Crystal record: Sc2ZnC (P63/mmc)

The starting structure is a calculated one from the Open Quantum Materials Database.

Our DFT code relaxed the cell in r2SCAN, with our DFT code's soft PAW datasets, plane waves to 500 eV, Gaussian smearing of 0.1 eV. A copy was also relaxed with the hybrid HSE06 (our DFT code), PBEsol (our DFT code) and the machine-learned potential PET-OMat-S.

Computing times, on virtual CPUs of a shared AMD EPYC server
Method | k-points | One run
r2SCAN (our DFT code) | 14×14×3 | 54 s on 1 CPU
r2SCAN (VASP) | 14×14×3 | not given
PBEsol (our DFT code) | 14×14×3 | 29 s on 1 CPU
r2SCAN+SOC (our DFT code) | 14×14×3 | 2 min on 1 CPU
HSEsol (our DFT code) | 11×11×3 | 79 s on 6 CPUs
HSE06 (our DFT code) | 11×11×3 | 49 s on 6 CPUs
PET-OMat-S | n/a | under 1 s on 1 CPU
One run is the wall time to compute the 8-atom cell from scratch, at fixed geometry with those k-points, plus any analysis of its bands, orbitals and charges, which differs between methods.

The formation energy's elemental references include diamond-cubic C. HSE06 tends to make a metal's bands too wide and its moments too large, so a GGA is often nearer to measurement. The density of states is a broadened average over interpolated bands, and can be 20% or more from the value at the Fermi level itself.

The crystal is hexagonal (P63/mmc). Its primitive cell in extended XYZ format, in Å:
8
Lattice="3.2888 0 0 -1.6444 2.8482 0 0 0 14.7695" pbc="T T T"
C 0 0 0
C 0 0 7.385
Sc 0 1.899 8.627
Sc 1.644 0.949 6.142
Sc 1.644 0.949 1.242
Sc 0 1.899 13.527
Zn 0 1.899 3.692
Zn 1.644 0.949 11.077

At 0 K, PBEsol finds an imaginary vibration in a supercell of 400 atoms, which may only come from too few k-points.

Property | Method and value
Formation energy (eV/atom) | r2SCAN gives −0.471, HSE06 gives −0.463, PBEsol gives −0.377, PET-OMat-S gives −0.411
Volume per atom (Å³) | r2SCAN gives 17.29, HSE06 gives 17.61, PBEsol gives 16.77, PET-OMat-S gives 17.38
Bulk modulus (GPa) | PBEsol gives 78, PET-OMat-S gives 71
Density of states at E_F (states/eV per atom) | r2SCAN gives 0.85, HSE06 gives 0.58, PBEsol gives 0.93
Shear modulus (GPa) | PBEsol gives 26, PET-OMat-S gives 38
Debye temperature from elasticity (K) | PBEsol gives 326, PET-OMat-S gives 393
Highest phonon at Γ (cm⁻¹) | PBEsol gives 495, PET-OMat-S gives 464

It has no band gap in r2SCAN. It has none in HSEsol or HSE06 either.